Relaxed structures: Cu2ZnSnSe4

In Cu2ZnSnSe4, every Sn atom was replaced by Zr, Hf or Pb. Each began in the structure of Cu2ZnSnSe4, and the atoms and the lattice relaxed within its symmetry.

Cu2ZnSnSe4 (I-4), relaxed in LDA (VASP):
{"group": "I-4", "cell": {"a": 5.61, "c": 11.221}, "sites": [["Cu", "2a", 0, 0, 0], ["Cu", "2d", 0, 0.5, 0.75], ["Se", "8g", 0.2284, 0.2617, 0.8811], ["Sn", "2c", 0, 0.5, 0.25], ["Zn", "2b", 0, 0, 0.5]]}

Cu2ZnSnSe4 (I-4), relaxed in mBEEF (VASP):
{"group": "I-4", "cell": {"a": 5.717, "c": 11.434}, "sites": [["Cu", "2a", 0, 0, 0], ["Cu", "2d", 0, 0.5, 0.75], ["Se", "8g", 0.2335, 0.2576, 0.8793], ["Sn", "2c", 0, 0.5, 0.25], ["Zn", "2b", 0, 0, 0.5]]}

Cu2ZnSnSe4 (I-4), relaxed in r2SCAN+SOC (our DFT code):
{"group": "I-4", "cell": {"a": 5.699, "c": 11.384}, "sites": [["Cu", "2a", 0, 0, 0], ["Cu", "2d", 0, 0.5, 0.75], ["Se", "8g", 0.2332, 0.2591, 0.8799], ["Sn", "2c", 0, 0.5, 0.25], ["Zn", "2b", 0, 0, 0.5]]}

Cu2ZnSnSe4 (I-4), relaxed in PBE0-1/3 (VASP):
{"group": "I-4", "cell": {"a": 5.719, "c": 11.376}, "sites": [["Cu", "2a", 0, 0, 0], ["Cu", "2d", 0, 0.5, 0.75], ["Se", "8g", 0.2412, 0.2551, 0.8784], ["Sn", "2c", 0, 0.5, 0.25], ["Zn", "2b", 0, 0, 0.5]]}

Cu2ZnZrSe4 (I-4), relaxed in PBEsol (our DFT code):
{"group": "I-4", "cell": {"a": 5.623, "c": 11.376}, "sites": [["Cu", "2a", 0, 0, 0], ["Cu", "2d", 0, 0.5, 0.75], ["Se", "8g", 0.2345, 0.2582, 0.8791], ["Zn", "2b", 0, 0, 0.5], ["Zr", "2c", 0, 0.5, 0.25]]}

Cu2ZnZrSe4 (I-4), relaxed in HSE06 (our DFT code):
{"group": "I-4", "cell": {"a": 5.724, "c": 11.519}, "sites": [["Cu", "2a", 0, 0, 0], ["Cu", "2d", 0, 0.5, 0.75], ["Se", "8g", 0.2419, 0.2558, 0.878], ["Zn", "2b", 0, 0, 0.5], ["Zr", "2c", 0, 0.5, 0.25]]}

Cu2ZnHfSe4 (I-4), relaxed in r2SCAN (our DFT code):
{"group": "I-4", "cell": {"a": 5.67, "c": 11.417}, "sites": [["Cu", "2a", 0, 0, 0], ["Cu", "2d", 0, 0.5, 0.75], ["Hf", "2c", 0, 0.5, 0.25], ["Se", "8g", 0.2397, 0.2557, 0.8779], ["Zn", "2b", 0, 0, 0.5]]}

Cu2ZnHfSe4 (I-4), relaxed in LDA (VASP):
{"group": "I-4", "cell": {"a": 5.566, "c": 11.233}, "sites": [["Cu", "2a", 0, 0, 0], ["Cu", "2d", 0, 0.5, 0.75], ["Hf", "2c", 0, 0.5, 0.25], ["Se", "8g", 0.2358, 0.2568, 0.8785], ["Zn", "2b", 0, 0, 0.5]]}

Cu2ZnHfSe4 (I-4), relaxed in mBEEF (VASP):
{"group": "I-4", "cell": {"a": 5.685, "c": 11.446}, "sites": [["Cu", "2a", 0, 0, 0], ["Cu", "2d", 0, 0.5, 0.75], ["Hf", "2c", 0, 0.5, 0.25], ["Se", "8g", 0.2411, 0.2532, 0.8768], ["Zn", "2b", 0, 0, 0.5]]}

Cu2ZnHfSe4 (I-4), relaxed in r2SCAN+SOC (our DFT code):
{"group": "I-4", "cell": {"a": 5.669, "c": 11.415}, "sites": [["Cu", "2a", 0, 0, 0], ["Cu", "2d", 0, 0.5, 0.75], ["Hf", "2c", 0, 0.5, 0.25], ["Se", "8g", 0.2397, 0.2556, 0.8779], ["Zn", "2b", 0, 0, 0.5]]}

Cu2ZnHfSe4 (I-4), relaxed in PBE0-1/3 (VASP):
{"group": "I-4", "cell": {"a": 5.709, "c": 11.439}, "sites": [["Cu", "2a", 0, 0, 0], ["Cu", "2d", 0, 0.5, 0.75], ["Hf", "2c", 0, 0.5, 0.25], ["Se", "8g", 0.2454, 0.2537, 0.877], ["Zn", "2b", 0, 0, 0.5]]}

Cu2ZnHfSe4 (I-4), relaxed in HSE06 (our DFT code):
{"group": "I-4", "cell": {"a": 5.723, "c": 11.483}, "sites": [["Cu", "2a", 0, 0, 0], ["Cu", "2d", 0, 0.5, 0.75], ["Hf", "2c", 0, 0.5, 0.25], ["Se", "8g", 0.2434, 0.2545, 0.8774], ["Zn", "2b", 0, 0, 0.5]]}

Cu2ZnPbSe4 (I-4), relaxed in HSE06 (our DFT code):
{"group": "I-4", "cell": {"a": 5.775, "c": 11.566}, "sites": [["Cu", "2a", 0, 0, 0], ["Cu", "2d", 0, 0.5, 0.75], ["Pb", "2c", 0, 0.5, 0.25], ["Se", "8g", 0.2298, 0.2644, 0.8823], ["Zn", "2b", 0, 0, 0.5]]}
